Relaxed structures: NiCo2CuAl2

In NiCo2CuAl2, every Cu atom was replaced by Ti, Ag or Pt. Each began in the structure of NiCo2CuAl2, and the atoms and the lattice relaxed within its symmetry.

NiCo2AgAl2 (P-4m2), held on the lattice of NiCo2CuAl2, spin-polarized, relaxed in PBEsol (VASP):
{"group": "P-4m2", "cell": {"a": 4.025, "c": 10.258}, "sites": [["Ag", "2e", 0, 0, 0.3693], ["Al", "2g", 0, 0.5, 0.2421], ["Al", "2g", 0, 0.5, 0.9909], ["Co", "2g", 0, 0.5, 0.5066], ["Co", "2g", 0, 0.5, 0.7579], ["Ni", "2e", 0, 0, 0.1192]]}
